Computed properties of V3NP (I4/mcm)

V3NP was built from Cr3NAs (I4/mcm) by replacing As by P, then replacing Cr by V.

Method
The geometry is from r2SCAN (our DFT code, 500 eV cutoff) under symmetry constraints. Single-point runs followed with the hybrid HSE06 (our DFT code). Values from PBEsol (our DFT code) and the machine-learned potential MACE-MPA-0 follow a separate relaxation.

Computing times, on virtual CPUs of a shared AMD EPYC server
Method | k-points | One run
r2SCAN (our DFT code) | 8×8×8 | 54 s on 1 CPU
r2SCAN (VASP) | 8×8×8 | not given
PBEsol (our DFT code) | 8×8×8 | 35 s on 1 CPU
mBEEF (VASP) | 8×8×8 | not given
r2SCAN (our DFT code, second run) | 8×8×8 | 40 s on 1 CPU
HSE06 (our DFT code) | 8×8×8 | 76 s on 8 CPUs
MACE-MPA-0 | n/a | under 1 s on 1 CPU
PBEsol+DMFT (w2dynamics) | 10×10×10 | not given
One run is the wall time to compute the 10-atom cell from scratch, at fixed geometry with those k-points, plus any analysis of its bands, orbitals and charges, which differs between methods. DMFT's k-points and times are for primitive cells, which can have fewer atoms, and one run covers its bands and all the iterations of its loop.

The formation energy's elemental references include orthorhombic P. HSE06 tends to make a metal's bands too wide and its moments too large, so a GGA is often nearer to measurement. The density of states is a broadened average over interpolated bands, and can be 20% or more from the value at the Fermi level itself.

Structure
data_V3NP
_symmetry_space_group_name_H-M 'I4/mcm'
_symmetry_Int_Tables_number 140
_cell_length_a 5.264
_cell_length_b 5.264
_cell_length_c 8.177
_cell_angle_alpha 90
_cell_angle_beta 90
_cell_angle_gamma 90
loop_
_atom_site_label
_atom_site_fract_x
_atom_site_fract_y
_atom_site_fract_z
N1 0 0 0
V1 0 0 0.25
V2 0.337 0.163 0
P1 0 0.5 0.25

Properties
Property | r2SCAN | HSE06 | PBEsol | MACE-MPA-0
Formation energy (eV/atom) | −0.928 | n/a | −0.966 | −0.801
Volume per atom (Å³) | 11.33 | n/a | 11.12 | 11.65
Density of states at E_F (states/eV per atom) | 0.82 | 0.58 | 0.86 | n/a
Highest phonon at Γ (cm⁻¹) | n/a | n/a | 705 | 593

It has no band gap in r2SCAN, and the states at the Fermi level are mainly V d. It has none in HSE06 either. Dynamical mean-field theory (PBEsol+DMFT in w2dynamics; U = 5.8 eV and J = 0.64 eV on V d; a static U of 6 eV on N p and 2 eV on P p) describes the paramagnet at 600 K. Such results depend on U and J, and some true Mott insulators stay metals. The paramagnet is a Fermi liquid. It has a mass enhancement of 1.4 and no large unscreened d moment.

Stability
At 0 K, PBEsol finds it unstable against strain.